Fe2Co4NiPtB4 (Amm2)

Fe2Co4NiPtB4 was built from FeCo2NiB2 (Fmm2; itself made from Ni2B by substitution) by replacing 50% of the Ni by Pt in an ordered pattern.

How was it computed?
r2SCAN: meta-GGA DFT (our DFT code), gave the structure
HSE06: hybrid DFT (our DFT code), relaxed for itself
PBEsol: plane-wave DFT (our DFT code), relaxed for itself

Computing times, on virtual CPUs of a shared Intel Xeon server
Method | k-points | One run
r2SCAN (our DFT code) | 8×6×6 | 4.1 min on 4 CPUs
PBEsol (our DFT code) | 8×6×6 | 3.8 min on 2 CPUs
r2SCAN (our DFT code, second run) | 8×6×6 | 4.4 min on 2 CPUs
rMS-RPBEl (VASP) | 8×6×6 | not given
HISS (our DFT code) | 8×6×6 | 4.4 min on 16 CPUs
HSE06 (our DFT code) | 8×6×6 | 5.7 min on 16 CPUs
PBEsol+DMFT (w2dynamics) | 8×8×8 | not given
One run is the wall time to compute the 12-atom cell from scratch, at fixed geometry with those k-points, plus any analysis of its bands, orbitals and charges, which differs between methods. DMFT's k-points and times are for primitive cells, which can have fewer atoms, and one run covers its bands and all the iterations of its loop.

r2SCAN tends to overstate a metal's moments. HSE06 tends to make a metal's bands too wide and its moments too large, so a GGA is often nearer to measurement. Bulk Fe2Co4NiPtB4 was computed with parallel spins. At its relaxed geometry under PBEsol, the lower of two antiparallel starts ends about 25 meV per magnetic atom higher, and no other order was tried. That test may not hold for r2SCAN, which finds much larger moments.

What does the calculation predict?
Property | r2SCAN | HSE06 | PBEsol
Formation energy (eV/atom) | −0.182 | −0.232 | −0.254
Spin moment per atom (μB) | 0.96 | 1.04 | 0.66
Volume per atom (Å³) | 9.33 | 9.56 | 9.00
Bulk modulus (GPa) | n/a | n/a | 269

It has no band gap in r2SCAN, and the states at the Fermi level are mainly Co d and Fe d. It has none in HISS or HSE06 either. Dynamical mean-field theory (PBEsol+DMFT in w2dynamics; U = 7.3 eV and J = 0.88 eV on Co d; U = 6.6 eV and J = 0.82 eV on Fe d; U = 8.5 eV and J = 0.93 eV on Ni d) describes the paramagnet at 600 K. Such results depend on U and J. The paramagnet is a bad metal, in which d electrons of Fe scatter too strongly to form quasiparticles, so it has no mass enhancement. It has unscreened d moments of up to 1.6 μB.

What is known of its stability?
At 0 K, r2SCAN finds no imaginary vibration at the zone centre.

Where are the atoms?
The crystal is orthorhombic (Amm2). Its primitive cell in extended XYZ format, in Å:
12
Lattice="-4.2979 0 0 0 -3.5951 -3.6219 0 -3.5951 3.6219" pbc="T T T"
B -0.973 -5.346 1.803
B -3.325 -1.845 1.803
B -3.325 -5.346 1.803
B -0.973 -1.845 1.803
Fe -2.149 -3.595 2.323
Fe 0 -3.595 -1.088
Co -2.149 -4.774 0.04
Co 0 -1.233 -0.034
Co -2.149 -2.416 0.04
Co 0 -5.957 -0.034
Pt -2.149 -3.595 -2.424
Ni 0 -3.595 1.211